Ge2SbGaTe4Se (P3m1)

Ge2SbGaTe4Se was derived from Ge2SbGaTe5 (P3m1; itself made from Ge2Sb2Te5 by substitution) by replacing 20% of the Te by Se in an ordered pattern.

Structure relaxed by rVV10 in a DFT program.

Computing times, on virtual CPUs of a shared Intel Xeon (Granite Rapids) server
Method | k-points | One run
rVV10 | 9×9×2 | 2.9 min on 1 CPU
r2SCAN | 9×9×2 | 79 s on 1 CPU
One run is the wall time to compute the 9-atom cell from scratch, at fixed geometry with those k-points, plus any analysis of its bands, orbitals and charges, which differs between methods.

The geometry comes from the rVV10 functional, which tends to make lattice constants too large, by up to about 3%.

Formation energy (eV/atom): rVV10 gives −0.141
Volume per atom (Å³): rVV10 gives 28.89

It has no band gap in rVV10.

data_Ge2SbGaTe4Se
_symmetry_space_group_name_H-M 'P3m1'
_symmetry_Int_Tables_number 156
_cell_length_a 4.22
_cell_length_b 4.22
_cell_length_c 16.857
_cell_angle_alpha 90
_cell_angle_beta 90
_cell_angle_gamma 120
loop_
_atom_site_label
_atom_site_fract_x
_atom_site_fract_y
_atom_site_fract_z
Ga1 0 0 0.3203
Ge1 0.3333 0.6667 0.9117
Ge2 0.6667 0.3333 0.1009
Sb1 0 0 0.6803
Se1 0 0 0.0033
Te1 0.6667 0.3333 0.8058
Te2 0.3333 0.6667 0.2016
Te3 0.3333 0.6667 0.574
Te4 0.6667 0.3333 0.4022

Ga has 6 Te at 2.80 to 3.15 Å; Ge has 3 Se at 2.88 to 2.94 and 3 Te at 2.97 to 3.02 Å; Sb has 6 Te at 3.02 to 3.23 Å.